Eu3Pt2Al7 (R-3m)

The starting structure is that of Ca3Ag2Al7 (R-3m), with Ca replaced by Eu, and Ag replaced by Pt.

VASP relaxed the atoms and the lattice in PBE+U, with PBE PAW potentials (Al, Eu, Pt), a 520 eV cutoff, Gaussian smearing of 0.1 eV, U = 6 eV on Eu f and 6×6×6 k-points along the computed cell's own vectors. The spins are collinear and spin–orbit coupling is left out, so no moment has an orbital part. An atom's moment is the part within a sphere round it, so the atoms' moments needn't add up to the cell's. In a test, a search of spin orders like the one below ended with antiparallel spins for three in four known antiferromagnets, and with parallel ones for seven in eight ferromagnets.

Computing times, on virtual CPUs of a shared Intel Xeon server
Method | k-points | Work | Runs | Total CPU time
PBE+U (VASP) | 6×6×6 | 1 cell of 12 atoms, relaxed | 6 | 49 h
A total includes any relaxation, mostly from another method's geometry, and further runs for band edges, spin states, other properties or references, whose cells and meshes can differ.

The PBE+U formation energy is against the pure elements, each relaxed by the same method, and has no fitted corrections. In a test on known compounds, such values lay typically 0.05 eV per atom from measured enthalpies, and over 0.18 in one case of ten. It doesn't show whether the crystal is stable against other compounds.

The crystal is trigonal (R-3m). Its 12-atom cell in extended XYZ format, in Å:
12
Lattice="-5.735 0 0 2.8675 -4.9666 0 2.8675 1.6555 8.7903" pbc="T T T"
Al 2.867 -3.334 6.776
Al 1.414 -0.816 6.776
Al 2.867 -1.656 4.395
Al -2.867 0.023 2.014
Al -1.414 -0.816 6.776
Al -1.414 -2.495 2.014
Al 1.414 -2.495 2.014
Eu 0 0 0
Eu 0 0 3.834
Eu 0 -3.311 4.956
Pt 2.867 -1.656 8.727
Pt -2.867 -1.656 0.063

Spin moments in μB, in the same order of atoms:
PBE+U: 0.00 0.00 0.00 0.00 0.00 0.00 0.00 6.72 6.74 6.74 0.00 0.00

Property | Method and value
Net spin moment of the 12-atom cell | PBE+U gives 21.64 μB
Formation energy | PBE+U gives −0.585 eV/atom
Volume | PBE+U gives 20.86 Å³ per atom

In PBE+U the state given has parallel spins, and no gap or one of under 0.1 eV. Its spins started with sizes of 7 μB on Eu. The crystal was first relaxed from a start with parallel spins, and two other patterns of signs were then tried at that geometry. The first state is the one given. The nearest other had antiparallel spins that cancel, and lay 2 meV per atom of Eu above it. So small a difference leaves the true order open. The relaxation kept the symmetry of the atoms and their starting spins. Any distortions of under 0.02 Å were then averaged out.